Relaxed structures: Al4C3

Shear strain was applied to Al4C3 between [1-100] and [11-20]. The strain is the decrease of the right angle between them, in hundredths of a radian. Only the atoms relaxed in the strained cells.

Al4C3 (R-3m), +1.2% shear strain between [1-100] and [11-20], relaxed in HSE06 (VASP):
{"group": "P-1", "cell": {"a": 3.314, "b": 3.331, "c": 8.531, "alpha": 78.82, "beta": 78.84, "gamma": 60.52}, "sites": [["Al", "2i", 0.13, 0.1318, 0.6099], ["Al", "2i", 0.2936, 0.2917, 0.1195], ["C", "1a", 0, 0, 0], ["C", "2i", 0.2169, 0.2179, 0.3495]]}

Al4C3 (R-3m), +1.2% shear strain between [1-100] and [11-20], relaxed in PBEsol (Quantum ESPRESSO):
{"group": "P-1", "cell": {"a": 3.32, "b": 3.337, "c": 8.545, "alpha": 78.82, "beta": 78.84, "gamma": 60.52}, "sites": [["Al", "2i", 0.13, 0.1317, 0.6102], ["Al", "2i", 0.2936, 0.2919, 0.1195], ["C", "1a", 0, 0, 0], ["C", "2i", 0.2167, 0.2178, 0.35]]}

Al4C3 (R-3m), +1.2% shear strain between [1-100] and [11-20], relaxed in r2SCAN (VASP):
{"group": "P-1", "cell": {"a": 3.317, "b": 3.334, "c": 8.526, "alpha": 78.8, "beta": 78.82, "gamma": 60.52}, "sites": [["Al", "2i", 0.1303, 0.1319, 0.6094], ["Al", "2i", 0.2936, 0.2917, 0.1195], ["C", "1a", 0, 0, 0], ["C", "2i", 0.2166, 0.2179, 0.3498]]}

Al4C3 (R-3m), +2.4% shear strain between [1-100] and [11-20], relaxed in HSE06 (VASP):
{"group": "P-1", "cell": {"a": 3.296, "b": 3.331, "c": 8.528, "alpha": 78.9, "beta": 78.94, "gamma": 61.03}, "sites": [["Al", "2i", 0.1301, 0.1336, 0.6099], ["Al", "2i", 0.2938, 0.2898, 0.1195], ["C", "1a", 0, 0, 0], ["C", "2i", 0.217, 0.2189, 0.3495]]}

Al4C3 (R-3m), +2.4% shear strain between [1-100] and [11-20], relaxed in PBEsol (Quantum ESPRESSO):
{"group": "P-1", "cell": {"a": 3.303, "b": 3.338, "c": 8.543, "alpha": 78.89, "beta": 78.93, "gamma": 61.03}, "sites": [["Al", "2i", 0.13, 0.1335, 0.6102], ["Al", "2i", 0.2938, 0.2901, 0.1195], ["C", "1a", 0, 0, 0], ["C", "2i", 0.2168, 0.2189, 0.35]]}

Al4C3 (R-3m), +2.4% shear strain between [1-100] and [11-20], relaxed in r2SCAN (VASP):
{"group": "P-1", "cell": {"a": 3.3, "b": 3.335, "c": 8.524, "alpha": 78.88, "beta": 78.92, "gamma": 61.03}, "sites": [["Al", "2i", 0.1304, 0.1336, 0.6094], ["Al", "2i", 0.2938, 0.2898, 0.1195], ["C", "1a", 0, 0, 0], ["C", "2i", 0.2168, 0.2189, 0.3498]]}

Al4C3 (R-3m), +3.6% shear strain between [1-100] and [11-20], relaxed in HSE06 (VASP):
{"group": "P-1", "cell": {"a": 3.279, "b": 3.331, "c": 8.526, "alpha": 78.97, "beta": 79.03, "gamma": 61.56}, "sites": [["Al", "2i", 0.1302, 0.1354, 0.6099], ["Al", "2i", 0.2942, 0.2879, 0.1195], ["C", "1a", 0, 0, 0], ["C", "2i", 0.2171, 0.2199, 0.3495]]}

Al4C3 (R-3m), +3.6% shear strain between [1-100] and [11-20], relaxed in PBEsol (Quantum ESPRESSO):
{"group": "P-1", "cell": {"a": 3.285, "b": 3.338, "c": 8.541, "alpha": 78.97, "beta": 79.03, "gamma": 61.56}, "sites": [["Al", "2i", 0.1301, 0.1353, 0.6101], ["Al", "2i", 0.2942, 0.2883, 0.1196], ["C", "1a", 0, 0, 0], ["C", "2i", 0.217, 0.2199, 0.35]]}

Al4C3 (R-3m), +3.6% shear strain between [1-100] and [11-20], relaxed in r2SCAN (VASP):
{"group": "P-1", "cell": {"a": 3.283, "b": 3.335, "c": 8.522, "alpha": 78.95, "beta": 79.02, "gamma": 61.56}, "sites": [["Al", "2i", 0.1304, 0.1354, 0.6094], ["Al", "2i", 0.2942, 0.2878, 0.1195], ["C", "1a", 0, 0, 0], ["C", "2i", 0.2169, 0.2199, 0.3499]]}
